Relaxed structures: CaGaAl2

The outermost plane of Al on both faces of a (001) film of CaGaAl2 was replaced by Mg, In or Sn. The film has 16 atoms in its cell. They relaxed, at the in-plane lattice that an earlier step gave it.

A (001) film of CaGaAl2, about 11 Å thick (on the ordered crystal's own axes), relaxed in PBEsol (VASP):
16
Lattice="7.3624 0 0 0 4.1055 0 0 0 23.0051" pbc="T T F"
Al 2.544 3.079 6.761
Ga 1.263 1.026 7.398
Al 3.92 1.026 7.518
Ca 6.358 3.079 7.527
Al 0.2 1.026 9.722
Ga 4.978 1.026 9.817
Ca 2.695 3.079 10.062
Al 6.174 3.079 10.832
Al 1.188 1.026 12.173
Ca 4.668 1.026 12.944
Ga 2.385 3.079 13.189
Al 7.162 3.079 13.283
Ca 1.004 1.026 15.478
Al 3.442 3.079 15.487
Ga 6.099 3.079 15.607
Al 4.818 1.026 16.244

A (001) film of CaGaAl2, about 11 Å thick (on the ordered crystal's own axes), with Mg for the outermost Al, relaxed in PBEsol (VASP):
16
Lattice="7.3624 0 0 0 4.1055 0 0 0 22.4819" pbc="T T F"
Mg 2.505 3.079 6.057
Ga 1.296 1.026 7.238
Al 3.866 1.026 7.313
Ca 6.336 3.079 7.281
Al 0.165 1.026 9.49
Ga 4.956 1.026 9.576
Ca 2.652 3.079 9.709
Al 6.114 3.079 10.589
Al 1.249 1.026 11.892
Ca 4.71 1.026 12.773
Ga 2.406 3.079 12.906
Al 7.198 3.079 12.992
Ca 1.027 1.026 15.201
Al 3.496 3.079 15.169
Ga 6.067 3.079 15.244
Mg 4.857 1.026 16.425

A (001) film of CaGaAl2, about 11 Å thick (on the ordered crystal's own axes), with In for the outermost Al, relaxed in PBEsol (VASP):
16
Lattice="7.3624 0 0 0 4.1055 0 0 0 22.4819" pbc="T T F"
In 2.683 3.079 5.881
Ga 1.295 1.026 7.136
Ca 6.346 3.079 7.219
Al 3.872 1.026 7.344
Al 0.186 1.026 9.423
Ga 4.983 1.026 9.589
Ca 2.655 3.079 9.723
Al 6.206 3.079 10.584
Al 1.156 1.026 11.898
Ca 4.708 1.026 12.759
Ga 2.379 3.079 12.893
Al 7.176 3.079 13.059
Al 3.49 3.079 15.138
Ca 1.017 1.026 15.262
Ga 6.067 3.079 15.345
In 4.679 1.026 16.601

A (001) film of CaGaAl2, about 11 Å thick (on the ordered crystal's own axes), with Sn for the outermost Al, relaxed in PBEsol (VASP):
16
Lattice="7.3624 0 0 0 4.1055 0 0 0 22.4819" pbc="T T F"
Sn 2.585 3.079 5.929
Ga 1.292 1.026 7.271
Al 3.857 1.026 7.324
Ca 6.337 3.079 7.254
Al 0.137 1.026 9.52
Ga 4.904 1.026 9.606
Ca 2.617 3.079 9.669
Al 6.072 3.079 10.563
Al 1.291 1.026 11.919
Ca 4.745 1.026 12.813
Ga 2.459 3.079 12.876
Al 7.225 3.079 12.961
Ca 1.026 1.026 15.228
Al 3.506 3.079 15.158
Ga 6.071 3.079 15.211
Sn 4.778 1.026 16.553
